Relaxed structures: GeSi5N8

One point defect at a time was put into GeSi5N8: N vacancy (site 5 of 8); Li interstitial. The perfect cell has 28 atoms. Its lattice was held, and the atoms relaxed.

A neutral N vacancy (site 5 of 8) in GeSi5N8 (Pm), 28-atom cell, spin-polarized, relaxed in PBEsol (Quantum ESPRESSO):
27
Lattice="0 -5.8789 0 7.7168 0 0.0136 -3.8467 2.9394 6.647" pbc="T T T"
N 5.252 -2.934 0.193
N 5.252 -0.005 0.193
Si 5.212 -4.409 1.14
Si 5.211 -1.47 1.136
Si 2.274 -4.409 1.539
Si 2.286 -1.47 1.558
N 1.479 -2.942 2.011
N 1.479 0.003 2.011
N -1.095 -4.409 2.108
N -1.096 -1.47 2.112
N 3.853 -4.409 2.245
N 3.877 -1.47 2.237
Ge -0.23 -2.939 2.685
Ge -0.23 0 2.685
Si 4.087 -1.47 3.97
Si 4.023 1.47 3.994
N 0.021 -2.938 4.492
N 4.904 -2.948 4.488
N 0.021 -0.001 4.492
N 4.904 0.009 4.488
N 2.491 -1.47 4.665
Si 1.667 -2.96 5.095
Si 1.667 0.021 5.095
Si -1.389 -2.942 5.511
Si -1.389 0.003 5.511
N -1.416 -1.47 6.456
N -1.421 1.47 6.465

A neutral Li interstitial in GeSi5N8 (Pm), 28-atom cell, relaxed in PBEsol (Quantum ESPRESSO):
29
Lattice="0 -5.8789 0 7.7168 0 0.0136 -3.8467 2.9394 6.647" pbc="T T T"
N 5.218 -2.943 0.207
N 5.243 -0.007 0.187
Si 5.194 -4.415 1.142
Si 5.204 -1.474 1.148
Si 2.283 -1.472 1.533
Si 2.311 -4.417 1.575
N -1.002 -4.434 1.932
N 1.506 -2.943 2.013
N 1.461 -0.004 1.97
N -1.121 -1.481 2.13
N 3.863 -1.465 2.23
N 3.894 -4.417 2.261
Ge -0.223 -2.952 2.657
Ge -0.242 -0.019 2.724
Si 4.108 -1.469 3.935
Si 4.095 1.459 3.991
N 0.005 -2.956 4.48
N 4.887 -2.939 4.518
N 0.015 -0.032 4.529
N 4.92 -0.009 4.471
N 2.483 1.454 4.683
N 2.535 -1.485 4.756
Si 1.614 -2.957 5.103
Si 1.632 -0.014 5.14
Si -1.381 -2.962 5.504
Si -1.401 -0.01 5.522
N -1.509 -1.491 6.465
N -1.438 1.459 6.452
Li -3.815 -1.991 6.643
